Relaxed structures: GeSe2

The outermost plane of Se on both faces of a (110) film of GeSe2 was replaced by O or S. The film has 18 atoms in its cell. They relaxed, at the in-plane lattice that an earlier step gave it.

A (110) film of GeSe2, about 7 Å thick, relaxed in PBEsol:
18
Lattice="6.6206 0 0 0 9.3629 0 0 0 19.7976" pbc="T T F"
Se 3.792 8.889 6.725
Ge 6.189 8.925 7.389
Se 2.5 5.657 7.71
Se 3.897 3.794 7.772
Ge 0.218 4.431 8.219
Se 2.543 9.305 8.655
Se 5.906 6.812 8.939
Se 5.842 1.11 9.289
Ge 3.31 2.341 9.899
Ge 3.31 7.022 9.899
Se 0.779 3.572 10.509
Se 0.715 7.232 10.858
Se 4.078 4.74 11.142
Ge 6.402 0.251 11.578
Se 2.723 0.887 12.026
Se 4.121 8.387 12.088
Ge 0.432 5.119 12.409
Se 2.829 5.156 13.073

A (110) film of GeSe2, about 7 Å thick, with O for the outermost Se, relaxed in PBEsol:
18
Lattice="6.6206 0 0 0 9.3629 0 0 0 19.346" pbc="T T F"
O 3.84 8.873 7.036
Ge 5.677 8.928 7.121
Se 3.976 3.883 7.548
Se 2.643 5.792 7.471
Ge 0.34 4.485 7.963
Se 2.67 9.208 8.379
Se 5.92 6.759 8.736
Se 5.839 1.065 9.094
Ge 3.31 2.341 9.673
Ge 3.31 7.022 9.673
Se 0.782 3.616 10.252
Se 0.7 7.285 10.61
Se 3.95 4.836 10.967
Ge 6.28 0.196 11.383
Se 2.644 0.799 11.798
Se 3.977 8.253 11.875
Ge 0.943 5.116 12.225
O 2.78 5.172 12.31

A (110) film of GeSe2, about 7 Å thick, with S for the outermost Se, relaxed in PBEsol:
18
Lattice="6.6206 0 0 0 9.3629 0 0 0 19.346" pbc="T T F"
S 3.795 8.905 6.618
Ge 6.067 8.933 7.15
Se 3.909 3.789 7.55
Se 2.529 5.663 7.48
Ge 0.244 4.436 7.981
Se 2.575 9.3 8.407
Se 5.907 6.794 8.724
Se 5.837 1.109 9.075
Ge 3.31 2.341 9.673
Ge 3.31 7.022 9.673
Se 0.784 3.572 10.271
Se 0.713 7.251 10.622
Se 4.046 4.745 10.939
Ge 6.376 0.245 11.365
Se 2.711 0.893 11.796
Se 4.092 8.381 11.866
Ge 0.554 5.111 12.196
S 2.825 5.14 12.728
